Tetragonal Ru2Co11NiZn2 from first principles

Ru2Co11NiZn2 was built from RuNi6Zn (P4/mmm) by replacing 91.7% of the Ni by Co in an ordered pattern.

PBEsol: plane-wave DFT (VASP), gave the structure
MACE-MPA-0: machine-learned potential, relaxed for itself
r2SCAN: meta-GGA DFT (VASP), at the PBEsol geometry

Computing times, on virtual CPUs of a shared Intel Xeon server
Method | k-points | One run
PBEsol (VASP) | 6×6×6 | not given
r2SCAN (VASP) | 6×6×6 | not given
MACE-MPA-0 | n/a | under 1 s on 1 CPU
PBEsol+DMFT (w2dynamics) | 8×8×8 | 18 min on 16 CPUs
One run is the wall time to compute the 16-atom cell from scratch, at fixed geometry with those k-points, plus any analysis of its bands, orbitals and charges, which differs between methods. DMFT's k-points and times are for primitive cells, which can have fewer atoms, and one run covers its bands and all the iterations of its loop.

The density of states is a broadened average over interpolated bands, and can be 20% or more from the value at the Fermi level itself. The spins were started parallel, and another order may lie lower.

data_Ru2Co11NiZn2
_symmetry_space_group_name_H-M 'I4/mmm'
_symmetry_Int_Tables_number 139
_cell_length_a 4.993
_cell_length_b 4.993
_cell_length_c 13.964
_cell_angle_alpha 90
_cell_angle_beta 90
_cell_angle_gamma 90
loop_
_atom_site_label
_atom_site_fract_x
_atom_site_fract_y
_atom_site_fract_z
Co1 0 0 0
Ni1 0 0 0.5
Co2 0 0 0.25
Co3 0.2489 0.2489 0.1238
Zn1 0 0.5 0.25
Ru1 0 0.5 0

At 0 K, MACE-MPA-0 finds no imaginary vibration in a supercell of 64 atoms. In PBEsol it is unstable against its elements.

Formation energy (eV/atom): PBEsol gives 0.094, MACE-MPA-0 gives 0.090
Spin moment per atom (μB): PBEsol gives 0.73, r2SCAN gives 1.43
Volume per atom (Å³): PBEsol gives 10.88, MACE-MPA-0 gives 11.72
Bulk modulus (GPa): MACE-MPA-0 gives 181
Density of states within 0.4 eV of E_F (states/eV per atom): PBEsol gives 1.55, r2SCAN gives 0.86

It has no band gap in PBEsol, and the states at the Fermi level are mainly Co d. Dynamical mean-field theory (PBEsol+DMFT in w2dynamics; U = 7.3 eV and J = 0.88 eV on Co d; U = 8.5 eV and J = 0.93 eV on Ni d; U = 4.7 eV and J = 0.62 eV on Ru d) describes the paramagnet at 600 K. Such results depend on U and J. The paramagnet is a Fermi liquid. It has a mass enhancement of 1.9 and unscreened d moments of up to 0.8 μB.